Relaxed structures: Cr3Si

Hydrostatic pressure was applied to Cr3Si. The atoms and the lattice relaxed at each pressure.

Cr3Si (Pm-3n), relaxed in PBE (Quantum ESPRESSO):
{"group": "Pm-3n", "cell": {"a": 4.519}, "sites": [["Cr", "6c", 0, 0.5, 0.25], ["Si", "2a", 0, 0, 0]]}

Cr3Si (Pm-3n), relaxed in optB88-vdW (VASP):
{"group": "Pm-3n", "cell": {"a": 4.503}, "sites": [["Cr", "6c", 0, 0.5, 0.25], ["Si", "2a", 0, 0, 0]]}

Cr3Si (Pm-3n), at 4 GPa, relaxed in PBE (Quantum ESPRESSO):
{"group": "Pm-3n", "cell": {"a": 4.495}, "sites": [["Cr", "6c", 0, 0.5, 0.25], ["Si", "2a", 0, 0, 0]]}

Cr3Si (Pm-3n), at 4 GPa, relaxed in optB88-vdW (VASP):
{"group": "Pm-3n", "cell": {"a": 4.48}, "sites": [["Cr", "6c", 0, 0.5, 0.25], ["Si", "2a", 0, 0, 0]]}

Cr3Si (Pm-3n), at 4 GPa, relaxed in SCAN (VASP):
{"group": "Pm-3n", "cell": {"a": 4.437}, "sites": [["Cr", "6c", 0, 0.5, 0.25], ["Si", "2a", 0, 0, 0]]}

Cr3Si (Pm-3n), at 8 GPa, relaxed in PBE (Quantum ESPRESSO):
{"group": "Pm-3n", "cell": {"a": 4.473}, "sites": [["Cr", "6c", 0, 0.5, 0.25], ["Si", "2a", 0, 0, 0]]}

Cr3Si (Pm-3n), at 8 GPa, relaxed in optB88-vdW (VASP):
{"group": "Pm-3n", "cell": {"a": 4.458}, "sites": [["Cr", "6c", 0, 0.5, 0.25], ["Si", "2a", 0, 0, 0]]}

Cr3Si (Pm-3n), at 8 GPa, relaxed in SCAN (VASP):
{"group": "Pm-3n", "cell": {"a": 4.417}, "sites": [["Cr", "6c", 0, 0.5, 0.25], ["Si", "2a", 0, 0, 0]]}

Cr3Si (Pm-3n), at 16 GPa, relaxed in PBE (Quantum ESPRESSO):
{"group": "Pm-3n", "cell": {"a": 4.433}, "sites": [["Cr", "6c", 0, 0.5, 0.25], ["Si", "2a", 0, 0, 0]]}

Cr3Si (Pm-3n), at 16 GPa, relaxed in optB88-vdW (VASP):
{"group": "Pm-3n", "cell": {"a": 4.418}, "sites": [["Cr", "6c", 0, 0.5, 0.25], ["Si", "2a", 0, 0, 0]]}

Cr3Si (Pm-3n), at 16 GPa, relaxed in SCAN (VASP):
{"group": "Pm-3n", "cell": {"a": 4.381}, "sites": [["Cr", "6c", 0, 0.5, 0.25], ["Si", "2a", 0, 0, 0]]}
